Relaxed structures: Sn3S5Se

In a sheet of Sn3S5Se, every Sn atom was replaced by Ge, Zr or Hf. Each began in the structure of Sn3S5Se, and the atoms and the in-plane lattice relaxed within its symmetry.

A sheet of Sn3S5Se, relaxed in PBE (GPAW):
9
Lattice="9.8405 0 0 -0.7054 3.6587 0 0 0 16.1281" pbc="T T F"
S 4.207 0.811 6.516
S 0.708 2.034 6.534
S 7.033 3.253 6.496
Sn 6.328 1.22 7.966
Sn 2.826 2.442 8
Sn 9.117 3.655 7.992
S 8.401 1.62 9.449
S 4.947 2.851 9.441
Se 2.108 0.407 9.636

A sheet of Ge3S5Se, relaxed in PBE (GPAW):
9
Lattice="9.1796 -0.0023 0 -0.6589 3.4174 0 0 0 15.9561" pbc="T T F"
S 3.93 0.758 6.512
S 0.66 1.9 6.53
S 6.559 3.037 6.495
Ge 5.903 1.138 7.889
Ge 2.641 2.282 7.915
Ge 8.498 3.411 7.904
S 7.831 1.51 9.285
S 4.611 2.661 9.281
Se 1.971 0.38 9.461

A sheet of Zr3S5Se, relaxed in PBE (GPAW):
9
Lattice="9.7756 0 0 -0.7008 3.6347 0 0 0 16.1856" pbc="T T F"
S 4.18 0.806 6.579
S 0.708 2.021 6.584
S 6.975 3.23 6.556
Zr 6.288 1.212 8.01
Zr 2.808 2.426 8.002
Zr 9.054 3.631 7.994
S 8.37 1.614 9.444
S 4.906 2.831 9.446
Se 2.084 0.402 9.649

A sheet of Hf3S5Se, relaxed in PBE (GPAW):
9
Lattice="9.7073 -0.0001 0 -0.6959 3.6093 0 0 0 16.1735" pbc="T T F"
S 6.93 3.208 6.547
S 4.148 0.8 6.573
S 0.703 2.007 6.583
Hf 6.243 1.204 7.995
Hf 2.788 2.409 8.004
Hf 8.991 3.605 7.995
S 8.306 1.602 9.437
S 4.876 2.812 9.435
Se 2.072 0.399 9.643

A sheet of Ge3S5Se, held on the lattice of Sn3S5Se, relaxed in PBE (GPAW):
9
Lattice="9.8405 0.0001 0 -0.7054 3.6586 0 0 0 16.1281" pbc="T T F"
S 7.029 3.253 6.645
S 4.222 0.814 6.671
S 0.698 2.032 6.677
Ge 6.335 1.221 7.984
Ge 2.844 2.446 8.011
Ge 9.099 3.652 7.97
S 8.391 1.618 9.298
S 4.946 2.851 9.303
Se 2.112 0.407 9.473
